Tetragonal CsLaIrO4 from first principles

This crystal was derived from RbLaIrO4 (I4mm; itself made from Ba2IrO4 by substitution) by replacing Rb by Cs.

Method
We optimised the atoms and lattice with plane-wave PBE in GPAW, keeping the symmetry. For comparison we relaxed it with the machine-learned potential SevenNet-l3i5.

Computing times, on virtual CPUs of a shared server
Method | k-points | One run
PBE (GPAW) | 10×10×10 | 5.3 min on 8 CPUs
rSCAN (VASP) | 10×10×10 | not given
SevenNet-l3i5 | n/a | under 1 s on 1 CPU
One run is the wall time to compute the 7-atom cell from scratch, at fixed geometry with those k-points, plus any analysis of its bands, orbitals and charges, which differs between methods.

The density of states is a broadened average over interpolated bands, and can be 20% or more from the value at the Fermi level itself.

Structure
data_CsLaIrO4
_symmetry_space_group_name_H-M 'I4mm'
_symmetry_Int_Tables_number 107
_cell_length_a 4.046
_cell_length_b 4.046
_cell_length_c 13.04
_cell_angle_alpha 90
_cell_angle_beta 90
_cell_angle_gamma 90
loop_
_atom_site_label
_atom_site_fract_x
_atom_site_fract_y
_atom_site_fract_z
O1 0 0.5 0.0189
O2 0 0 0.8276
O3 0 0 0.1471
Cs1 0 0 0.3498
La1 0 0 0.6449
Ir1 0 0 0.9928

Properties
Formation energy (eV/atom): PBE gives −1.617, SevenNet-l3i5 gives −1.689
Volume per atom (Å³): PBE gives 15.25, SevenNet-l3i5 gives 15.49
Bulk modulus (GPa): SevenNet-l3i5 gives 112
Density of states at E_F (states/eV per atom): PBE gives 0.69

It has no band gap in PBE, and the states at the Fermi level are mainly Ir d and O p.

Stability
At 0 K, SevenNet-l3i5 finds it unstable, with imaginary vibration in a supercell of 28 atoms (down to 44i cm⁻¹).